Relaxed structures: PdNi3

The amount of Au in PdNi3 was varied, by putting it in place of one Ni atom in cells of 32, 16 and 8 atoms. In each cell the atoms and the lattice relaxed.

Au substituting for Ni in PdNi3 (Pm-3m), 4.17% Au, spin-polarized, relaxed in PBE (VASP):
{"group": "P4/mmm", "cell": {"a": 7.356, "c": 7.284}, "sites": [["Au", "1a", 0, 0, 0], ["Ni", "1b", 0, 0, 0.5], ["Ni", "1c", 0.5, 0.5, 0], ["Ni", "1d", 0.5, 0.5, 0.5], ["Ni", "2e", 0, 0.5, 0.5], ["Ni", "2f", 0, 0.5, 0], ["Ni", "8s", 0, 0.2593, 0.2532], ["Ni", "8t", 0.2516, 0.5, 0.2533], ["Pd", "4j", 0.2575, 0.2575, 0], ["Pd", "4k", 0.2495, 0.2495, 0.5]]}

Au substituting for Ni in PdNi3 (Pm-3m), 8.33% Au, spin-polarized, relaxed in PBE (VASP):
{"group": "I4/mmm", "cell": {"a": 7.43, "c": 7.284}, "sites": [["Au", "2a", 0, 0, 0], ["Ni", "2b", 0, 0, 0.5], ["Ni", "4c", 0, 0.5, 0], ["Ni", "16n", 0, 0.2585, 0.2507], ["Pd", "8h", 0.2427, 0.2427, 0.5]]}

Au substituting for Ni in PdNi3 (Pm-3m), 16.7% Au, spin-polarized, relaxed in PBE (VASP):
{"group": "I4/mmm", "cell": {"a": 5.355, "c": 7.273}, "sites": [["Au", "2b", 0, 0, 0.5], ["Ni", "2a", 0, 0, 0], ["Ni", "8f", 0.25, 0.25, 0.25], ["Pd", "4c", 0, 0.5, 0]]}
